Crystal record: CuGeP2 (I-42d)

CuGeP2 was derived from CuSnP2 (I-42d; itself made from ZnSnP2 by substitution) by replacing Sn by Ge.

Method
We optimised the atoms and lattice with plane-wave PBE in GPAW, keeping the symmetry. For comparison we relaxed it with the machine-learned potential PET-OMat-S.

Computing times, on virtual CPUs of a shared server
Method | k-points | One run
PBE (GPAW) | 10×10×10 | 3.2 min on 4 CPUs
PET-OMat-S | n/a | under 1 s on 1 CPU
One run is the wall time to compute the 8-atom cell from scratch, at fixed geometry with those k-points, plus any analysis of its bands, orbitals and charges, which differs between methods.

The density of states is a broadened average over interpolated bands, and can be 20% or more from the value at the Fermi level itself. The formation energy's elemental references include orthorhombic P.

Properties
Formation energy (eV/atom): PBE gives −0.059, PET-OMat-S gives −0.058
Volume per atom (Å³): PBE gives 19.29, PET-OMat-S gives 19.09
Bulk modulus (GPa): PET-OMat-S gives 82
Density of states at E_F (states/eV per atom): PBE gives 0.52

It has no band gap in PBE, and the states at the Fermi level are mainly P p and Cu d.

Stability
At 0 K, PET-OMat-S finds no imaginary vibration in a supercell of 64 atoms.

Structure
data_CuGeP2
_symmetry_space_group_name_H-M 'I-42d'
_symmetry_Int_Tables_number 122
_cell_length_a 5.39
_cell_length_b 5.39
_cell_length_c 10.627
_cell_angle_alpha 90
_cell_angle_beta 90
_cell_angle_gamma 90
loop_
_atom_site_label
_atom_site_fract_x
_atom_site_fract_y
_atom_site_fract_z
P1 0.2347 0.25 0.125
Cu1 0 0 0
Ge1 0 0 0.5